Relaxed structures: NbW8

In NbW8, a fraction x of the W atoms was replaced by Ta. Every composition used one cell of 9 atoms with 8 of these sites, and the atoms and the lattice relaxed.

NbTaW7 (Fmm2), relaxed in PBEsol (GPAW):
{"group": "Fmm2", "cell": {"a": 3.174, "b": 13.486, "c": 13.492}, "sites": [["Nb", "4a", 0, 0, 0.002], ["Ta", "4a", 0, 0, 0.3317], ["W", "4a", 0, 0, 0.6663], ["W", "8c", 0, 0.1673, 0.1668], ["W", "8c", 0, 0.1685, 0.5001], ["W", "8c", 0, 0.1688, 0.8331]]}

NbTa5W3 (Imm2), relaxed in PBEsol (GPAW):
{"group": "Imm2", "cell": {"a": 3.222, "b": 9.671, "c": 9.765}, "sites": [["Nb", "2a", 0, 0, 0.005], ["Ta", "2a", 0, 0, 0.3283], ["Ta", "4d", 0, 0.3335, 0.3282], ["Ta", "4d", 0, 0.3337, 0.0055], ["W", "2a", 0, 0, 0.6665], ["W", "4d", 0, 0.3337, 0.6664]]}

NbTa6W2 (Immm), relaxed in PBEsol (GPAW):
{"group": "Immm", "cell": {"a": 3.233, "b": 9.761, "c": 9.789}, "sites": [["Nb", "2a", 0, 0, 0], ["Ta", "4i", 0, 0, 0.3391], ["Ta", "8l", 0, 0.3303, 0.3375], ["W", "4g", 0, 0.3339, 0]]}
